Relaxed structures: Au5Ag2In6Sb2

One point defect at a time was put into Au5Ag2In6Sb2: Sb vacancy (10-fold site); In-on-Sb antisite (4-fold site); Au vacancy (site 4 of 5). The perfect cell has 30 atoms. Its lattice was held, and the atoms relaxed.

Au5Ag2In6Sb2 (P1), relaxed in PBEsol:
30
Lattice="-1.7649 4.529 6.3748 1.7649 4.529 -6.3748 -11.9691 -2.2645 -0.0175" pbc="T T T"
Au 1.748 4.529 -6.346
In -0.889 4.532 -5.451
In -8.372 2.265 -4.176
In -5.965 4.522 -3.475
Ag -3.931 2.268 -2.846
Au -8.867 4.53 -2.618
Ag -1.9 4.53 -2.257
Sb 0.246 2.265 -1.641
Sb 0.246 6.794 -1.641
Au -4.44 0.003 -1.197
Au -4.44 4.532 -1.197
In -9.369 2.264 -0.979
Sb -7.112 -0.002 -0.379
Sb -7.112 4.527 -0.379
Au -0.017 4.529 0.029
In -4.839 2.267 0.382
In -4.839 6.796 0.382
In -2.654 4.532 0.924
Au -7.535 2.26 1.267
Au -7.535 6.789 1.267
In -12.405 -0.002 1.595
In -12.405 4.527 1.595
In -10.137 2.265 2.198
Au -3.093 2.267 2.499
Au -3.093 6.796 2.499
In -7.73 4.522 2.9
Ag -5.696 2.268 3.529
Au -10.632 4.53 3.757
Ag -3.665 4.53 4.118
In -11.134 2.264 5.395

A neutral Sb vacancy (10-fold site) in Au5Ag2In6Sb2 (P1), 30-atom cell, relaxed in PBEsol:
29
Lattice="-1.7649 4.529 6.3748 1.7649 4.529 -6.3748 -11.9691 -2.2645 -0.0175" pbc="T T T"
In -0.896 4.58 -5.431
In -8.35 2.232 -4.212
In -5.815 4.507 -3.501
Ag -3.938 2.249 -2.923
Au -8.618 4.518 -2.646
Ag -1.817 4.476 -2.223
Sb 0.229 2.271 -1.688
Au -4.515 0.049 -1.176
Au -4.336 4.477 -1.161
In -9.487 2.399 -1.044
Sb -7.265 0.024 -0.453
Sb -7.029 4.511 -0.375
Au -0.053 0.164 0.053
Au -11.986 2.089 0.09
In -4.812 6.8 0.326
In -4.846 2.258 0.457
In -2.621 4.473 1.026
Au -7.531 6.806 1.171
Au -7.523 2.259 1.261
In -0.371 6.8 1.299
In -12.466 -0.025 1.966
In -10.107 2.306 2.21
Au -3.058 6.805 2.44
Au -3.127 2.254 2.664
In -7.746 4.554 2.872
Ag -5.716 2.281 3.614
Au -10.786 4.545 3.715
Ag -3.713 4.589 4.136
In -11.267 2.121 5.306

A neutral In-on-Sb antisite (4-fold site) in Au5Ag2In6Sb2 (P1), 30-atom cell, relaxed in PBEsol:
30
Lattice="-1.7649 4.529 6.3748 1.7649 4.529 -6.3748 -11.9691 -2.2645 -0.0175" pbc="T T T"
In -0.902 4.532 -5.49
Au -5.776 2.268 -5.096
In -8.386 2.256 -4.17
In -6.013 4.529 -3.436
Ag -3.915 2.263 -2.833
Au -8.836 4.526 -2.599
Ag -1.875 4.533 -2.257
Sb 0.227 6.801 -1.665
Sb 0.266 2.264 -1.644
Au -4.472 -0.013 -1.204
Au -4.439 4.535 -1.205
In -9.331 2.307 -0.962
Sb -7.129 0.002 -0.356
In -7.104 4.533 -0.355
Au -0.01 0.006 0.009
Au -11.967 2.258 0.006
In -4.88 2.288 0.351
In -4.883 6.766 0.393
In -2.64 4.535 0.922
Au -7.533 2.269 1.274
In -12.386 -0.01 1.607
In -12.38 4.533 1.585
In -10.141 2.273 2.211
Au -3.108 2.256 2.458
Au -3.082 6.804 2.488
In -7.733 4.53 2.865
Ag -5.686 2.266 3.534
Au -10.644 4.53 3.791
Ag -3.683 4.518 4.107
In -11.095 2.217 5.408

A neutral Au vacancy (site 4 of 5) in Au5Ag2In6Sb2 (P1), 30-atom cell, relaxed in PBEsol:
29
Lattice="-1.7649 4.529 6.3748 1.7649 4.529 -6.3748 -11.9691 -2.2645 -0.0175" pbc="T T T"
Au 1.735 4.518 -6.284
In -0.951 4.524 -5.397
Au -5.726 2.284 -5.027
In -8.355 2.308 -4.105
In -5.259 4.525 -3.199
Ag -3.868 2.155 -2.762
Au -8.968 4.543 -2.558
Ag -2.161 4.535 -2.321
Sb 0.199 2.225 -1.671
Sb 0.109 6.821 -1.683
Au -4.534 -0.001 -1.135
In -9.358 2.281 -0.926
Sb -6.981 4.541 -0.492
Sb -7.166 -0.005 -0.282
Au -0.059 4.526 -0.056
In -4.821 2.452 0.112
In -4.821 6.625 0.162
In -2.735 4.55 0.639
Au -7.484 2.248 1.328
In -0.465 2.296 1.612
In -12.385 4.484 1.616
In -10.128 2.217 2.216
Au -3.172 2.353 2.389
Au -3.133 6.723 2.427
In -7.8 4.521 2.895
Ag -5.659 2.375 3.611
Au -10.642 4.508 3.808
Ag -3.688 4.527 4.209
In -11.137 2.24 5.479
